Computed properties of Nb2PtNiSi2 (P21/m)

This crystal was modelled from Ti2PtNiSi2 (P21/m; itself made from TiPtSi by substitution) by replacing Ti by Nb.

VASP relaxed the cell in PBEsol, with PBE PAW potentials (Si, Ni, Nb_sv, Pt), a 450 eV cutoff, Gaussian smearing of 0.1 eV. A copy was also relaxed with the machine-learned potential MACE-MPA-0.

Computing times, on virtual CPUs of a shared server
Method | k-points | One run
PBEsol (VASP) | 5×9×5 | 2.2 min on 4 CPUs
MACE-MPA-0 | n/a | under 1 s on 1 CPU
One run is the wall time to compute the 12-atom cell from scratch, at fixed geometry with those k-points, plus any analysis of its bands, orbitals and charges, which differs between methods.

The density of states is a broadened average over interpolated bands, and can be 20% or more from the value at the Fermi level itself. The properties listed below are for a state with no moment on Ni.

The crystal is monoclinic (P21/m). Its primitive cell in POSCAR format:
Nb2PtNiSi2
1.0
6.3004 0 0.0933
0 3.7371 0
0.1082 0 7.1785
Si Nb Ni Pt
4 4 2 2
Direct
0.2889 0.25 0.6066
0.7643 0.25 0.8664
0.7111 0.75 0.3934
0.2357 0.75 0.1336
0.0189 0.25 0.3349
0.5237 0.25 0.182
0.9811 0.75 0.6651
0.4763 0.75 0.818
0.6589 0.25 0.5687
0.3411 0.75 0.4313
0.153 0.25 0.9347
0.847 0.75 0.0653

At 0 K, MACE-MPA-0 finds no imaginary vibration in a supercell of 48 atoms.

Property | PBEsol | MACE-MPA-0
Formation energy (eV/atom) | −0.841 | −0.781
Volume per atom (Å³) | 14.08 | 14.45
Bulk modulus (GPa) | n/a | 239
Density of states within 0.4 eV of E_F (states/eV per atom) | 0.52 | n/a

It has no band gap in PBEsol, and the states at the Fermi level are mainly Nb d and Ni d.